Relaxed structures: CsNa5Bi2

In CsNa5Bi2, a fraction x of the Na atoms was replaced by Li. Every composition used one cell of 8 atoms with 5 of these sites, and the atoms and the lattice relaxed.

CsNa5Bi2 (P3m1), relaxed in HSE06 (VASP):
{"group": "P3m1", "cell": {"a": 5.474, "c": 11.568}, "sites": [["Bi", "1a", 0, 0, 0.6397], ["Bi", "1b", "1/3", "2/3", 0.2092], ["Cs", "1a", 0, 0, 0.0039], ["Na", "1a", 0, 0, 0.3366], ["Na", "1b", "1/3", "2/3", 0.4751], ["Na", "1b", "1/3", "2/3", 0.7432], ["Na", "1c", "2/3", "1/3", 0.2309], ["Na", "1c", "2/3", "1/3", 0.6141]]}

CsNa5Bi2 (P3m1), relaxed in LDA (SIESTA):
{"group": "P3m1", "cell": {"a": 5.358, "c": 10.953}, "sites": [["Bi", "1a", 0, 0, 0.6389], ["Bi", "1b", "1/3", "2/3", 0.1989], ["Cs", "1a", 0, 0, 0.9966], ["Na", "1a", 0, 0, 0.3372], ["Na", "1b", "1/3", "2/3", 0.4772], ["Na", "1b", "1/3", "2/3", 0.7563], ["Na", "1c", "2/3", "1/3", 0.2284], ["Na", "1c", "2/3", "1/3", 0.6193]]}

CsNa4LiBi2 (P3m1), relaxed in HSE06 (VASP):
{"group": "P3m1", "cell": {"a": 5.39, "c": 11.355}, "sites": [["Bi", "1a", 0, 0, 0.6303], ["Bi", "1b", "1/3", "2/3", 0.212], ["Cs", "1a", 0, 0, 0.005], ["Li", "1a", 0, 0, 0.3337], ["Na", "1b", "1/3", "2/3", 0.476], ["Na", "1b", "1/3", "2/3", 0.7436], ["Na", "1c", "2/3", "1/3", 0.2476], ["Na", "1c", "2/3", "1/3", 0.6046]]}

CsNa2Li3Bi2 (P3m1), relaxed in r2SCAN (GPAW):
{"group": "P3m1", "cell": {"a": 5.151, "c": 11.41}, "sites": [["Bi", "1a", 0, 0, 0.6465], ["Bi", "1b", "1/3", "2/3", 0.2329], ["Cs", "1a", 0, 0, 0.004], ["Li", "1b", "1/3", "2/3", 0.4764], ["Li", "1b", "1/3", "2/3", 0.7124], ["Li", "1c", "2/3", "1/3", 0.2435], ["Na", "1a", 0, 0, 0.3511], ["Na", "1c", "2/3", "1/3", 0.5859]]}

CsNa2Li3Bi2 (P3m1), relaxed in HSE06 (VASP):
{"group": "P3m1", "cell": {"a": 5.129, "c": 11.384}, "sites": [["Bi", "1a", 0, 0, 0.6479], ["Bi", "1b", "1/3", "2/3", 0.2336], ["Cs", "1a", 0, 0, 0.0056], ["Li", "1b", "1/3", "2/3", 0.4771], ["Li", "1b", "1/3", "2/3", 0.711], ["Li", "1c", "2/3", "1/3", 0.2454], ["Na", "1a", 0, 0, 0.3521], ["Na", "1c", "2/3", "1/3", 0.5801]]}

CsNa2Li3Bi2 (P3m1), relaxed in LDA (SIESTA):
{"group": "P3m1", "cell": {"a": 5.026, "c": 10.963}, "sites": [["Bi", "1a", 0, 0, 0.6483], ["Bi", "1b", "1/3", "2/3", 0.2267], ["Cs", "1a", 0, 0, 0.0022], ["Li", "1b", "1/3", "2/3", 0.4804], ["Li", "1b", "1/3", "2/3", 0.721], ["Li", "1c", "2/3", "1/3", 0.2423], ["Na", "1a", 0, 0, 0.3506], ["Na", "1c", "2/3", "1/3", 0.5814]]}

CsNaLi4Bi2 (P3m1), relaxed in HSE06 (VASP):
{"group": "P3m1", "cell": {"a": 4.877, "c": 12.112}, "sites": [["Bi", "1a", 0, 0, 0.6588], ["Bi", "1b", "1/3", "2/3", 0.2214], ["Cs", "1a", 0, 0, 0.9926], ["Li", "1a", 0, 0, 0.2873], ["Li", "1b", "1/3", "2/3", 0.7165], ["Li", "1c", "2/3", "1/3", 0.2418], ["Li", "1c", "2/3", "1/3", 0.656], ["Na", "1b", "1/3", "2/3", 0.4785]]}

CsLi5Bi2 (P3m1), relaxed in LDA (SIESTA):
{"group": "P3m1", "cell": {"a": 4.763, "c": 10.826}, "sites": [["Bi", "1a", 0, 0, 0.6262], ["Bi", "1b", "1/3", "2/3", 0.2286], ["Cs", "1a", 0, 0, 0.998], ["Li", "1a", 0, 0, 0.3422], ["Li", "1b", "1/3", "2/3", 0.477], ["Li", "1b", "1/3", "2/3", 0.7153], ["Li", "1c", "2/3", "1/3", 0.2654], ["Li", "1c", "2/3", "1/3", 0.6001]]}
